Relaxed structures: GaN

In GaN, one Ga atom in 18 was replaced by Co, Ni or As. All runs used one cell of 36 atoms, in which the atoms and the lattice relaxed.

GaN (P63mc), relaxed in r2SCAN+rVV10:
{"group": "P6_3mc", "cell": {"a": 3.176, "c": 5.173}, "sites": [["Ga", "2b", "1/3", "2/3", 0], ["N", "2b", "1/3", "2/3", 0.3768]]}

GaN (P63mc), relaxed in HSEsol:
{"group": "P6_3mc", "cell": {"a": 3.162, "c": 5.142}, "sites": [["Ga", "2b", "1/3", "2/3", 0.9998], ["N", "2b", "1/3", "2/3", 0.377]]}

Co substituting for Ga in GaN (P63mc), 1 in 18, spin-polarized, relaxed in r2SCAN:
{"group": "R3m", "cell": {"a": 9.549, "c": 15.545}, "sites": [["Co", "3a", 0, 0, 0.1115], ["Ga", "3a", 0, 0, 0.4445], ["Ga", "3a", 0, 0, 0.7778], ["Ga", "9b", 0.1109, 0.2219, 0.2776], ["Ga", "9b", 0.1111, 0.2221, 0.9447], ["Ga", "9b", 0.1111, 0.5556, 0.2776], ["Ga", "18c", 0.0003, 0.3334, 0.7777], ["N", "3a", 0, 0, 0.319], ["N", "3a", 0, 0, 0.6522], ["N", "3a", 0, 0, 0.9859], ["N", "9b", 0.1108, 0.5554, 0.8188], ["N", "9b", 0.111, 0.5555, 0.1521], ["N", "9b", 0.1111, 0.2222, 0.8189], ["N", "18c", 0, 0.3333, 0.3188]]}

Co substituting for Ga in GaN (P63mc), 1 in 18, spin-polarized, relaxed in PBEsol:
{"group": "R3m", "cell": {"a": 9.544, "c": 15.548}, "sites": [["Co", "3a", 0, 0, 0.4448], ["Ga", "3a", 0, 0, 0.1111], ["Ga", "3a", 0, 0, 0.7779], ["Ga", "9b", 0.1108, 0.2216, 0.6108], ["Ga", "9b", 0.111, 0.222, 0.2782], ["Ga", "9b", 0.1111, 0.5555, 0.6109], ["Ga", "18c", 0.0006, 0.3336, 0.1109], ["N", "3a", 0, 0, 0.3198], ["N", "3a", 0, 0, 0.6525], ["N", "3a", 0, 0, 0.9855], ["N", "9b", 0.1107, 0.2215, 0.4853], ["N", "9b", 0.111, 0.5555, 0.4855], ["N", "9b", 0.1111, 0.2222, 0.1524], ["N", "18c", 0.0001, 0.3335, 0.3188]]}

Co substituting for Ga in GaN (P63mc), 1 in 18, spin-polarized, relaxed in r2SCAN+rVV10:
{"group": "R3m", "cell": {"a": 9.528, "c": 15.515}, "sites": [["Co", "3a", 0, 0, 0.4447], ["Ga", "3a", 0, 0, 0.1112], ["Ga", "3a", 0, 0, 0.7778], ["Ga", "9b", 0.1109, 0.2219, 0.611], ["Ga", "9b", 0.1111, 0.2221, 0.2781], ["Ga", "9b", 0.1111, 0.5555, 0.611], ["Ga", "18c", 0.0003, 0.3334, 0.111], ["N", "3a", 0, 0, 0.3192], ["N", "3a", 0, 0, 0.6524], ["N", "3a", 0, 0, 0.9855], ["N", "9b", 0.1109, 0.5554, 0.1521], ["N", "9b", 0.111, 0.5555, 0.4854], ["N", "9b", 0.1111, 0.2222, 0.1523], ["N", "18c", 0, 0.3334, 0.3188]]}

Ni substituting for Ga in GaN (P63mc), 1 in 18, spin-polarized, relaxed in r2SCAN:
{"group": "R3m", "cell": {"a": 9.544, "c": 15.543}, "sites": [["Ga", "3a", 0, 0, 0.4445], ["Ga", "3a", 0, 0, 0.7778], ["Ga", "9b", 0.1108, 0.2216, 0.2776], ["Ga", "9b", 0.1111, 0.2221, 0.945], ["Ga", "9b", 0.1111, 0.5555, 0.2776], ["Ga", "18c", 0.0007, 0.3334, 0.7776], ["N", "3a", 0, 0, 0.3192], ["N", "3a", 0, 0, 0.6521], ["N", "3a", 0, 0, 0.9859], ["N", "9b", 0.1109, 0.5555, 0.1521], ["N", "9b", 0.111, 0.222, 0.8191], ["N", "9b", 0.1111, 0.2222, 0.1521], ["N", "18c", 0.0003, 0.3334, 0.3187], ["Ni", "3a", 0, 0, 0.1114]]}

Ni substituting for Ga in GaN (P63mc), 1 in 18, spin-polarized, relaxed in PBEsol:
{"group": "R3m", "cell": {"a": 9.539, "c": 15.545}, "sites": [["Ga", "3a", 0, 0, 0.1111], ["Ga", "3a", 0, 0, 0.7779], ["Ga", "9b", 0.1107, 0.2213, 0.6108], ["Ga", "9b", 0.111, 0.222, 0.2784], ["Ga", "9b", 0.1111, 0.5555, 0.6109], ["Ga", "18c", 0.001, 0.3337, 0.1109], ["N", "3a", 0, 0, 0.3196], ["N", "3a", 0, 0, 0.6527], ["N", "3a", 0, 0, 0.9855], ["N", "9b", 0.1107, 0.2213, 0.4853], ["N", "9b", 0.1109, 0.5554, 0.4855], ["N", "9b", 0.111, 0.222, 0.1525], ["N", "18c", 0.0003, 0.3333, 0.6521], ["Ni", "3a", 0, 0, 0.4445]]}

Ni substituting for Ga in GaN (P63mc), 1 in 18, spin-polarized, relaxed in r2SCAN+rVV10:
{"group": "R3m", "cell": {"a": 9.523, "c": 15.512}, "sites": [["Ga", "3a", 0, 0, 0.1111], ["Ga", "3a", 0, 0, 0.7779], ["Ga", "9b", 0.1108, 0.2215, 0.6109], ["Ga", "9b", 0.111, 0.2221, 0.2783], ["Ga", "9b", 0.1111, 0.5555, 0.6109], ["Ga", "18c", 0.0007, 0.3335, 0.1109], ["N", "3a", 0, 0, 0.3193], ["N", "3a", 0, 0, 0.6525], ["N", "3a", 0, 0, 0.9855], ["N", "9b", 0.1109, 0.5555, 0.4854], ["N", "9b", 0.111, 0.222, 0.1524], ["N", "9b", 0.111, 0.2221, 0.4854], ["N", "18c", 0.0003, 0.3334, 0.6521], ["Ni", "3a", 0, 0, 0.4448]]}

Ni substituting for Ga in GaN (P63mc), 1 in 18, spin-polarized, relaxed in HSEsol:
{"group": "R3m", "cell": {"a": 9.478, "c": 15.416}, "sites": [["Ga", "3a", 0, 0, 0.1112], ["Ga", "3a", 0, 0, 0.7779], ["Ga", "9b", 0.1108, 0.2215, 0.611], ["Ga", "9b", 0.111, 0.2221, 0.2784], ["Ga", "9b", 0.1111, 0.2222, 0.9443], ["Ga", "18c", 0.0007, 0.3334, 0.111], ["N", "3a", 0, 0, 0.3197], ["N", "3a", 0, 0, 0.6524], ["N", "3a", 0, 0, 0.9854], ["N", "9b", 0.1106, 0.2213, 0.4852], ["N", "9b", 0.1109, 0.5555, 0.4853], ["N", "9b", 0.111, 0.222, 0.1524], ["N", "18c", 0.0003, 0.3334, 0.652], ["Ni", "3a", 0, 0, 0.445]]}

As substituting for Ga in GaN (P63mc), 1 in 18, relaxed in r2SCAN:
{"group": "R3m", "cell": {"a": 9.545, "c": 15.815}, "sites": [["As", "3a", 0, 0, 0.4444], ["Ga", "3a", 0, 0, 0.1257], ["Ga", "3a", 0, 0, 0.7817], ["Ga", "9b", 0.1073, 0.5537, 0.9383], ["Ga", "9b", 0.1104, 0.2208, 0.9478], ["Ga", "9b", 0.1107, 0.2214, 0.6163], ["Ga", "18c", 0.0005, 0.3356, 0.1103], ["N", "3a", 0, 0, 0.2685], ["N", "3a", 0, 0, 0.6574], ["N", "3a", 0, 0, 0.9901], ["N", "9b", 0.0984, 0.5492, 0.8139], ["N", "9b", 0.1081, 0.2162, 0.4922], ["N", "9b", 0.1101, 0.555, 0.488], ["N", "18c", 0.0006, 0.3363, 0.9866]]}

As substituting for Ga in GaN (P63mc), 1 in 18, relaxed in PBEsol:
{"group": "R3m", "cell": {"a": 9.546, "c": 15.803}, "sites": [["As", "3a", 0, 0, 0.1098], ["Ga", "3a", 0, 0, 0.448], ["Ga", "3a", 0, 0, 0.7886], ["Ga", "9b", 0.1075, 0.5537, 0.6054], ["Ga", "9b", 0.1106, 0.2213, 0.614], ["Ga", "9b", 0.1109, 0.2217, 0.2827], ["Ga", "18c", 0.0003, 0.3353, 0.7771], ["N", "3a", 0, 0, 0.3236], ["N", "3a", 0, 0, 0.6564], ["N", "3a", 0, 0, 0.9414], ["N", "9b", 0.1007, 0.5503, 0.481], ["N", "9b", 0.1091, 0.2183, 0.1587], ["N", "9b", 0.1101, 0.5551, 0.1546], ["N", "18c", 0.0007, 0.3361, 0.6533]]}

As substituting for Ga in GaN (P63mc), 1 in 18, relaxed in r2SCAN+rVV10:
{"group": "R3m", "cell": {"a": 9.524, "c": 15.78}, "sites": [["As", "3a", 0, 0, 0.4441], ["Ga", "3a", 0, 0, 0.1256], ["Ga", "3a", 0, 0, 0.7818], ["Ga", "9b", 0.1072, 0.5536, 0.9383], ["Ga", "9b", 0.1104, 0.2209, 0.9479], ["Ga", "9b", 0.1107, 0.2214, 0.6163], ["Ga", "18c", 0.0004, 0.3356, 0.1103], ["N", "3a", 0, 0, 0.2686], ["N", "3a", 0, 0, 0.6574], ["N", "3a", 0, 0, 0.9903], ["N", "9b", 0.0984, 0.5492, 0.8138], ["N", "9b", 0.1081, 0.2162, 0.4922], ["N", "9b", 0.11, 0.555, 0.4882], ["N", "18c", 0.0006, 0.3363, 0.9867]]}

As substituting for Ga in GaN (P63mc), 1 in 18, relaxed in HSEsol:
{"group": "R3m", "cell": {"a": 9.476, "c": 15.687}, "sites": [["As", "3a", 0, 0, 0.4443], ["Ga", "3a", 0, 0, 0.1263], ["Ga", "3a", 0, 0, 0.782], ["Ga", "9b", 0.1072, 0.5536, 0.9382], ["Ga", "9b", 0.1105, 0.2209, 0.9481], ["Ga", "9b", 0.1106, 0.2212, 0.6163], ["Ga", "18c", 0.0005, 0.3358, 0.1104], ["N", "3a", 0, 0, 0.2673], ["N", "3a", 0, 0, 0.6575], ["N", "3a", 0, 0, 0.9902], ["N", "9b", 0.098, 0.549, 0.8137], ["N", "9b", 0.1074, 0.2147, 0.4921], ["N", "9b", 0.1101, 0.555, 0.4882], ["N", "18c", 0.0005, 0.3364, 0.9866]]}
